Relaxed structures: Cr2Hf2C3

In Cr2Hf2C3, every Cr atom was replaced by V, Nb or Mo. Each began in the structure of Cr2Hf2C3, and the atoms and the lattice relaxed within its symmetry.

Cr2Hf2C3 (R3m), relaxed in SG4 (VASP):
{"group": "R3m", "cell": {"a": 3.144, "c": 27.453}, "sites": [["C", "3a", 0, 0, 0.2393], ["C", "3a", 0, 0, 0.7561], ["C", "3a", 0, 0, 0.9889], ["Cr", "3a", 0, 0, 0.621], ["Cr", "3a", 0, 0, 0.8868], ["Hf", "3a", 0, 0, 0.1356], ["Hf", "3a", 0, 0, 0.3723]]}

V2Hf2C3 (R3m), relaxed in PBEsol (VASP):
{"group": "R3m", "cell": {"a": 3.125, "c": 29.008}, "sites": [["C", "3a", 0, 0, 0.0076], ["C", "3a", 0, 0, 0.246], ["C", "3a", 0, 0, 0.7543], ["Hf", "3a", 0, 0, 0.6279], ["Hf", "3a", 0, 0, 0.8694], ["V", "3a", 0, 0, 0.1171], ["V", "3a", 0, 0, 0.3777]]}

V2Hf2C3 (R3m), relaxed in SG4 (VASP):
{"group": "R3m", "cell": {"a": 3.124, "c": 29.018}, "sites": [["C", "3a", 0, 0, 0.2459], ["C", "3a", 0, 0, 0.7539], ["C", "3a", 0, 0, 0.9924], ["Hf", "3a", 0, 0, 0.1305], ["Hf", "3a", 0, 0, 0.3721], ["V", "3a", 0, 0, 0.6223], ["V", "3a", 0, 0, 0.883]]}

Nb2Hf2C3 (R3m), unstable to distortion according to a learned potential, relaxed in PBEsol (VASP):
{"group": "R3m", "cell": {"a": 3.206, "c": 30.645}, "sites": [["C", "3a", 0, 0, 0.0023], ["C", "3a", 0, 0, 0.2473], ["C", "3a", 0, 0, 0.7529], ["Hf", "3a", 0, 0, 0.6263], ["Hf", "3a", 0, 0, 0.8739], ["Nb", "3a", 0, 0, 0.1213], ["Nb", "3a", 0, 0, 0.3761]]}

Nb2Hf2C3 (R3m), unstable to distortion according to a learned potential, relaxed in SG4 (VASP):
{"group": "R3m", "cell": {"a": 3.205, "c": 30.646}, "sites": [["C", "3a", 0, 0, 0.2473], ["C", "3a", 0, 0, 0.7526], ["C", "3a", 0, 0, 0.9977], ["Hf", "3a", 0, 0, 0.126], ["Hf", "3a", 0, 0, 0.3737], ["Nb", "3a", 0, 0, 0.6239], ["Nb", "3a", 0, 0, 0.8788]]}

Mo2Hf2C3 (R3m), relaxed in r2SCAN (VASP):
{"group": "R3m", "cell": {"a": 3.211, "c": 29.838}, "sites": [["C", "3a", 0, 0, 0.0048], ["C", "3a", 0, 0, 0.2466], ["C", "3a", 0, 0, 0.7568], ["Hf", "3a", 0, 0, 0.6252], ["Hf", "3a", 0, 0, 0.8705], ["Mo", "3a", 0, 0, 0.1179], ["Mo", "3a", 0, 0, 0.3781]]}

Mo2Hf2C3 (R3m), relaxed in PBEsol (VASP):
{"group": "R3m", "cell": {"a": 3.18, "c": 29.793}, "sites": [["C", "3a", 0, 0, 0.0051], ["C", "3a", 0, 0, 0.2467], ["C", "3a", 0, 0, 0.7559], ["Hf", "3a", 0, 0, 0.625], ["Hf", "3a", 0, 0, 0.8706], ["Mo", "3a", 0, 0, 0.1184], ["Mo", "3a", 0, 0, 0.3784]]}

Mo2Hf2C3 (R3m), relaxed in SG4 (VASP):
{"group": "R3m", "cell": {"a": 3.174, "c": 29.836}, "sites": [["C", "3a", 0, 0, 0.0051], ["C", "3a", 0, 0, 0.2468], ["C", "3a", 0, 0, 0.7556], ["Hf", "3a", 0, 0, 0.6249], ["Hf", "3a", 0, 0, 0.8706], ["Mo", "3a", 0, 0, 0.1184], ["Mo", "3a", 0, 0, 0.3784]]}

Nb2Hf2C3 (R3m), held on the lattice of Cr2Hf2C3, relaxed in r2SCAN (VASP):
{"group": "R3m", "cell": {"a": 3.171, "c": 27.591}, "sites": [["C", "3a", 0, 0, 0.002], ["C", "3a", 0, 0, 0.2453], ["C", "3a", 0, 0, 0.7552], ["Hf", "3a", 0, 0, 0.6253], ["Hf", "3a", 0, 0, 0.8712], ["Nb", "3a", 0, 0, 0.1239], ["Nb", "3a", 0, 0, 0.3771]]}

Nb2Hf2C3 (R3m), held on the lattice of Cr2Hf2C3, relaxed in PBEsol (VASP):
{"group": "R3m", "cell": {"a": 3.146, "c": 27.43}, "sites": [["C", "3a", 0, 0, 0.0022], ["C", "3a", 0, 0, 0.2451], ["C", "3a", 0, 0, 0.7552], ["Hf", "3a", 0, 0, 0.6251], ["Hf", "3a", 0, 0, 0.8709], ["Nb", "3a", 0, 0, 0.1243], ["Nb", "3a", 0, 0, 0.3771]]}

Nb2Hf2C3 (R3m), held on the lattice of Cr2Hf2C3, relaxed in SG4 (VASP):
{"group": "R3m", "cell": {"a": 3.145, "c": 27.445}, "sites": [["C", "3a", 0, 0, 0.245], ["C", "3a", 0, 0, 0.7547], ["C", "3a", 0, 0, 0.9978], ["Hf", "3a", 0, 0, 0.129], ["Hf", "3a", 0, 0, 0.3748], ["Nb", "3a", 0, 0, 0.6229], ["Nb", "3a", 0, 0, 0.8758]]}
